Relaxed structures: AlGaAs2

The amount of Si in AlGaAs2 was varied, by putting it in place of one Ga atom (site 1 of 2) in cells of 32 and 16 atoms. In each cell the atoms and the lattice relaxed.

Si substituting for Ga (site 1 of 2) in AlGaAs2 (Cm), 12.5% Si, relaxed in r2SCAN (VASP):
32
Lattice="3.98 6.9436 -0.0047 8.0033 -0.025 -0.0047 -2.004 3.4887 -13.1091" pbc="T T T"
Al 3.981 9.267 -13.101
As 6.001 5.788 -10.667
As 1.983 5.791 -10.639
As 7.975 9.25 -10.644
As 3.989 9.272 -10.633
Al -0.023 4.646 -9.82
Ga 4.001 4.633 -9.845
Ga 1.977 8.11 -9.837
Al 5.98 8.085 -9.825
As 4.018 4.643 -7.351
As 9.973 8.081 -7.384
As 7.969 4.624 -7.346
As 5.977 8.074 -7.346
Si 6.01 5.792 -6.572
Ga -0.021 2.311 -6.531
Al 4.026 2.298 -6.532
Al 1.991 5.822 -6.532
As 5.992 5.782 -4.173
As 4.016 2.314 -4.091
As 7.982 2.286 -4.089
As 10.003 5.78 -4.096
Al 5.997 1.139 -3.256
Ga 1.995 1.168 -3.306
Al 3.989 4.626 -3.297
Ga 8.001 4.603 -3.31
As 1.986 1.137 -0.833
As 5.993 1.137 -0.81
As 3.992 4.628 -0.835
As 7.97 4.611 -0.838
Ga 3.987 2.306 -0.002
Al 7.999 2.295 -0.025
Ga 9.982 5.759 -0.007

Si substituting for Ga (site 1 of 2) in AlGaAs2 (Cm), 12.5% Si, relaxed in LDA (GPAW):
32
Lattice="3.9695 6.8988 -0.005 7.9593 -0.0118 -0.005 -1.9867 3.46 -13.0052" pbc="T T T"
Al 3.979 9.208 -12.994
As 1.98 5.748 -10.555
As 5.976 5.754 -10.585
As 7.942 9.195 -10.56
As 3.984 9.211 -10.546
Ga 3.987 4.605 -9.771
Al 5.964 8.035 -9.752
Ga 1.98 8.054 -9.772
Al -0.014 4.614 -9.747
As 3.999 4.612 -7.295
As 7.934 4.607 -7.29
As 5.961 8.023 -7.29
As 9.928 8.035 -7.334
Ga -0.027 2.288 -6.477
Al 4.005 2.284 -6.483
Al 1.986 5.782 -6.483
Si 5.975 5.753 -6.521
As 3.997 2.303 -4.058
As 5.966 5.748 -4.134
As 9.957 5.754 -4.063
As 7.942 2.282 -4.05
Ga 1.991 1.162 -3.275
Al 3.975 4.599 -3.268
Ga 7.966 4.587 -3.28
Al 5.967 1.141 -3.229
As 1.983 1.134 -0.822
As 5.966 1.141 -0.8
As 3.985 4.604 -0.823
As 7.938 4.594 -0.827
Ga 3.971 2.297 -0.005
Al 7.96 2.292 -0.029
Ga 9.939 5.734 -0.01

Si substituting for Ga (site 1 of 2) in AlGaAs2 (Cm), 25% Si, relaxed in r2SCAN (VASP):
16
Lattice="4.0096 0.0091 -6.5249 -4.0082 -0.0002 -6.524 4.017 6.963 -0.0051" pbc="T T T"
As 2.006 5.804 -10.666
As 0.024 2.333 -10.582
Al 2.011 1.163 -9.756
Ga 4.023 4.645 -9.815
As -2.007 1.149 -7.358
As 2.018 1.151 -7.294
As 4.014 4.647 -7.326
As -0.001 4.663 -7.324
Si 6.009 5.811 -6.554
Ga -0.021 2.314 -6.511
Al 4.036 2.32 -6.508
Al 2.012 5.827 -6.507
As -0.016 2.314 -4.059
As 2.019 5.815 -4.064
Ga 2.007 1.174 -3.301
Al 4.013 4.651 -3.278

Si substituting for Ga (site 1 of 2) in AlGaAs2 (Cm), 25% Si, relaxed in LDA (GPAW):
16
Lattice="3.9843 0.0107 -6.4742 -3.9788 -0.002 -6.4708 3.9926 6.9142 -0.0063" pbc="T T T"
As 1.998 5.759 -10.584
As 0.032 2.317 -10.494
Al 2.002 1.154 -9.673
Ga 4.002 4.612 -9.741
As -1.993 1.138 -7.306
As 0.004 4.632 -7.264
As 3.993 4.619 -7.269
As 2.006 1.143 -7.228
Ga -0.027 2.298 -6.461
Al 4.016 2.305 -6.457
Al 2.004 5.789 -6.453
Si 5.973 5.769 -6.508
As -0.019 2.295 -4.026
As 2.01 5.775 -4.028
Ga 1.997 1.164 -3.286
Al 3.991 4.62 -3.253
